Relaxed structures: Sc2O3

Films of Sc2O3 with (10-11) faces were cut to different thicknesses. Each has the bulk's composition, and bare surfaces. The in-plane lattice was held at the bulk's, and all atoms relaxed.

The (10-11) surface of Sc2O3 (R-3c), 4.4 Å film, relaxed in PBE (GPAW):
10
Lattice="5.3584 0 0 -2.6792 5.0158 0 0 0 16.9863" pbc="T T F"
Sc 0.134 2.151 7.107
O 2.067 1.814 7.202
O -1.014 3.756 7.202
O 4.674 0.523 7.948
Sc 2.595 0.2 8.413
Sc 2.763 3.385 8.573
O 0.685 3.062 9.039
O 3.292 1.771 9.784
O -1.665 4.845 9.784
Sc -0.134 1.435 9.879

The (10-11) surface of Sc2O3 (R-3c), 8.9 Å film, relaxed in PBE (GPAW):
20
Lattice="5.3584 0 0 -2.6792 5.0158 0 0 0 21.4119" pbc="T T F"
O 1.733 1.214 6.577
Sc 0.017 1.931 7.121
O -1.376 3.436 7.44
Sc -0.162 5.011 7.852
O 4.529 0.526 8.222
O 0.861 2.894 8.715
Sc 2.713 3.701 9.039
O 1.571 0.189 9.624
Sc -0.009 1.601 10.125
O 3.486 2.389 10.486
O 1.872 4.782 10.926
Sc 2.689 0.555 11.287
O 1.108 1.966 11.788
Sc 2.645 3.47 12.372
O -0.861 4.277 12.697
O 3.509 1.63 13.19
Sc 0.162 2.16 13.56
O 1.376 3.736 13.971
Sc 2.663 0.225 14.291
O 0.946 0.941 14.835
